Relaxed structures: Sc2Si2O7

In Sc2Si2O7, every Sc atom was replaced by Y or In. Each began in the structure of Sc2Si2O7, and the atoms and the lattice relaxed within its symmetry.

In2Si2O7 (C2/m), held on the lattice of Sc2Si2O7, relaxed in PBE (VASP):
{"group": "C2/m", "cell": {"a": 6.558, "b": 8.591, "c": 4.737, "beta": 102.89}, "sites": [["In", "4g", 0, 0.3065, 0], ["O", "2c", 0, 0, 0.5], ["O", "4i", 0.1064, 0.5, 0.2813], ["O", "8j", 0.2377, 0.1579, 0.2225], ["Si", "4i", 0.2235, 0, 0.4111]]}
